Relaxed structures: SrCa2LaNi

Biaxial strain was applied to SrCa2LaNi in the (100) plane. Positive strain is tensile. The atoms and the rest of the lattice relaxed, so that the only stress is the imposed one.

SrCa2LaNi (P4/mmm), relaxed in vdW-DF-cx (VASP):
{"group": "P4/mmm", "cell": {"a": 5.719, "c": 5.333}, "sites": [["Ca", "2e", 0, 0.5, 0.5], ["La", "1c", 0.5, 0.5, 0], ["Ni", "1d", 0.5, 0.5, 0.5], ["Sr", "1a", 0, 0, 0]]}

SrCa2LaNi (P4/mmm), relaxed in MS1 (VASP):
{"group": "P4/mmm", "cell": {"a": 5.882, "c": 5.335}, "sites": [["Ca", "2e", 0, 0.5, 0.5], ["La", "1c", 0.5, 0.5, 0], ["Ni", "1d", 0.5, 0.5, 0.5], ["Sr", "1a", 0, 0, 0]]}

SrCa2LaNi (P4/mmm), -0.75% biaxial strain in the (100) plane, relaxed in r2SCAN (our DFT code):
{"group": "Pmmm", "cell": {"a": 5.289, "b": 5.806, "c": 5.877}, "sites": [["Ca", "1d", 0.5, 0, 0.5], ["Ca", "1f", 0.5, 0.5, 0], ["La", "1g", 0, 0.5, 0.5], ["Ni", "1h", 0.5, 0.5, 0.5], ["Sr", "1a", 0, 0, 0]]}

SrCa2LaNi (P4/mmm), -0.75% biaxial strain in the (100) plane, relaxed in PBEsol (our DFT code):
{"group": "Pmmm", "cell": {"a": 5.249, "b": 5.682, "c": 5.754}, "sites": [["Ca", "1d", 0.5, 0, 0.5], ["Ca", "1f", 0.5, 0.5, 0], ["La", "1g", 0, 0.5, 0.5], ["Ni", "1h", 0.5, 0.5, 0.5], ["Sr", "1a", 0, 0, 0]]}

SrCa2LaNi (P4/mmm), -0.75% biaxial strain in the (100) plane, relaxed in vdW-DF-cx (VASP):
{"group": "Pmmm", "cell": {"a": 5.293, "b": 5.677, "c": 5.748}, "sites": [["Ca", "1d", 0.5, 0, 0.5], ["Ca", "1f", 0.5, 0.5, 0], ["La", "1g", 0, 0.5, 0.5], ["Ni", "1h", 0.5, 0.5, 0.5], ["Sr", "1a", 0, 0, 0]]}

SrCa2LaNi (P4/mmm), -0.75% biaxial strain in the (100) plane, relaxed in MS1 (VASP):
{"group": "Pmmm", "cell": {"a": 5.295, "b": 5.838, "c": 5.914}, "sites": [["Ca", "1d", 0.5, 0, 0.5], ["Ca", "1f", 0.5, 0.5, 0], ["La", "1g", 0, 0.5, 0.5], ["Ni", "1h", 0.5, 0.5, 0.5], ["Sr", "1a", 0, 0, 0]]}

SrCa2LaNi (P4/mmm), -0.75% biaxial strain in the (100) plane, relaxed in HSE06 (our DFT code):
{"group": "Pmmm", "cell": {"a": 5.314, "b": 5.833, "c": 5.9}, "sites": [["Ca", "1d", 0.5, 0, 0.5], ["Ca", "1f", 0.5, 0.5, 0], ["La", "1g", 0, 0.5, 0.5], ["Ni", "1h", 0.5, 0.5, 0.5], ["Sr", "1a", 0, 0, 0]]}

SrCa2LaNi (P4/mmm), -1.5% biaxial strain in the (100) plane, relaxed in r2SCAN (our DFT code):
{"group": "Pmmm", "cell": {"a": 5.249, "b": 5.762, "c": 5.904}, "sites": [["Ca", "1d", 0.5, 0, 0.5], ["Ca", "1f", 0.5, 0.5, 0], ["La", "1g", 0, 0.5, 0.5], ["Ni", "1h", 0.5, 0.5, 0.5], ["Sr", "1a", 0, 0, 0]]}

SrCa2LaNi (P4/mmm), -1.5% biaxial strain in the (100) plane, relaxed in PBEsol (our DFT code):
{"group": "Pmmm", "cell": {"a": 5.209, "b": 5.639, "c": 5.781}, "sites": [["Ca", "1d", 0.5, 0, 0.5], ["Ca", "1f", 0.5, 0.5, 0], ["La", "1g", 0, 0.5, 0.5], ["Ni", "1h", 0.5, 0.5, 0.5], ["Sr", "1a", 0, 0, 0]]}

SrCa2LaNi (P4/mmm), -1.5% biaxial strain in the (100) plane, relaxed in vdW-DF-cx (VASP):
{"group": "Pmmm", "cell": {"a": 5.253, "b": 5.634, "c": 5.776}, "sites": [["Ca", "1d", 0.5, 0, 0.5], ["Ca", "1f", 0.5, 0.5, 0], ["La", "1g", 0, 0.5, 0.5], ["Ni", "1h", 0.5, 0.5, 0.5], ["Sr", "1a", 0, 0, 0]]}

SrCa2LaNi (P4/mmm), -1.5% biaxial strain in the (100) plane, relaxed in MS1 (VASP):
{"group": "Pmmm", "cell": {"a": 5.255, "b": 5.794, "c": 5.941}, "sites": [["Ca", "1d", 0.5, 0, 0.5], ["Ca", "1f", 0.5, 0.5, 0], ["La", "1g", 0, 0.5, 0.5], ["Ni", "1h", 0.5, 0.5, 0.5], ["Sr", "1a", 0, 0, 0]]}

SrCa2LaNi (P4/mmm), -1.5% biaxial strain in the (100) plane, relaxed in HSE06 (our DFT code):
{"group": "Pmmm", "cell": {"a": 5.274, "b": 5.788, "c": 5.923}, "sites": [["Ca", "1d", 0.5, 0, 0.5], ["Ca", "1f", 0.5, 0.5, 0], ["La", "1g", 0, 0.5, 0.5], ["Ni", "1h", 0.5, 0.5, 0.5], ["Sr", "1a", 0, 0, 0]]}

SrCa2LaNi (P4/mmm), -2.25% biaxial strain in the (100) plane, relaxed in r2SCAN (our DFT code):
{"group": "Pmmm", "cell": {"a": 5.209, "b": 5.718, "c": 5.931}, "sites": [["Ca", "1d", 0.5, 0, 0.5], ["Ca", "1f", 0.5, 0.5, 0], ["La", "1g", 0, 0.5, 0.5], ["Ni", "1h", 0.5, 0.5, 0.5], ["Sr", "1a", 0, 0, 0]]}

SrCa2LaNi (P4/mmm), -2.25% biaxial strain in the (100) plane, relaxed in PBEsol (our DFT code):
{"group": "Pmmm", "cell": {"a": 5.169, "b": 5.596, "c": 5.808}, "sites": [["Ca", "1d", 0.5, 0, 0.5], ["Ca", "1f", 0.5, 0.5, 0], ["La", "1g", 0, 0.5, 0.5], ["Ni", "1h", 0.5, 0.5, 0.5], ["Sr", "1a", 0, 0, 0]]}

SrCa2LaNi (P4/mmm), -2.25% biaxial strain in the (100) plane, relaxed in vdW-DF-cx (VASP):
{"group": "Pmmm", "cell": {"a": 5.213, "b": 5.591, "c": 5.803}, "sites": [["Ca", "1d", 0.5, 0, 0.5], ["Ca", "1f", 0.5, 0.5, 0], ["La", "1g", 0, 0.5, 0.5], ["Ni", "1h", 0.5, 0.5, 0.5], ["Sr", "1a", 0, 0, 0]]}

SrCa2LaNi (P4/mmm), -2.25% biaxial strain in the (100) plane, relaxed in MS1 (VASP):
{"group": "Pmmm", "cell": {"a": 5.215, "b": 5.75, "c": 5.967}, "sites": [["Ca", "1d", 0.5, 0, 0.5], ["Ca", "1f", 0.5, 0.5, 0], ["La", "1g", 0, 0.5, 0.5], ["Ni", "1h", 0.5, 0.5, 0.5], ["Sr", "1a", 0, 0, 0]]}

SrCa2LaNi (P4/mmm), -2.25% biaxial strain in the (100) plane, relaxed in HSE06 (our DFT code):
{"group": "Pmmm", "cell": {"a": 5.233, "b": 5.744, "c": 5.947}, "sites": [["Ca", "1d", 0.5, 0, 0.5], ["Ca", "1f", 0.5, 0.5, 0], ["La", "1g", 0, 0.5, 0.5], ["Ni", "1h", 0.5, 0.5, 0.5], ["Sr", "1a", 0, 0, 0]]}

SrCa2LaNi (P4/mmm), -2.25% biaxial strain in the (100) plane, other dimensions held, relaxed in r2SCAN (our DFT code):
{"group": "Pmmm", "cell": {"a": 5.209, "b": 5.718, "c": 5.85}, "sites": [["Ca", "1d", 0.5, 0, 0.5], ["Ca", "1f", 0.5, 0.5, 0], ["La", "1g", 0, 0.5, 0.5], ["Ni", "1h", 0.5, 0.5, 0.5], ["Sr", "1a", 0, 0, 0]]}

SrCa2LaNi (P4/mmm), -2.25% biaxial strain in the (100) plane, other dimensions held, relaxed in PBEsol (our DFT code):
{"group": "Pmmm", "cell": {"a": 5.169, "b": 5.596, "c": 5.725}, "sites": [["Ca", "1d", 0.5, 0, 0.5], ["Ca", "1f", 0.5, 0.5, 0], ["La", "1g", 0, 0.5, 0.5], ["Ni", "1h", 0.5, 0.5, 0.5], ["Sr", "1a", 0, 0, 0]]}

SrCa2LaNi (P4/mmm), -2.25% biaxial strain in the (100) plane, other dimensions held, relaxed in vdW-DF-cx (VASP):
{"group": "Pmmm", "cell": {"a": 5.213, "b": 5.591, "c": 5.72}, "sites": [["Ca", "1d", 0.5, 0, 0.5], ["Ca", "1f", 0.5, 0.5, 0], ["La", "1g", 0, 0.5, 0.5], ["Ni", "1h", 0.5, 0.5, 0.5], ["Sr", "1a", 0, 0, 0]]}

SrCa2LaNi (P4/mmm), -2.25% biaxial strain in the (100) plane, other dimensions held, relaxed in MS1 (VASP):
{"group": "Pmmm", "cell": {"a": 5.215, "b": 5.75, "c": 5.882}, "sites": [["Ca", "1d", 0.5, 0, 0.5], ["Ca", "1f", 0.5, 0.5, 0], ["La", "1g", 0, 0.5, 0.5], ["Ni", "1h", 0.5, 0.5, 0.5], ["Sr", "1a", 0, 0, 0]]}

SrCa2LaNi (P4/mmm), -2.25% biaxial strain in the (100) plane, other dimensions held, relaxed in HSE06 (our DFT code):
{"group": "Pmmm", "cell": {"a": 5.233, "b": 5.744, "c": 5.877}, "sites": [["Ca", "1d", 0.5, 0, 0.5], ["Ca", "1f", 0.5, 0.5, 0], ["La", "1g", 0, 0.5, 0.5], ["Ni", "1h", 0.5, 0.5, 0.5], ["Sr", "1a", 0, 0, 0]]}
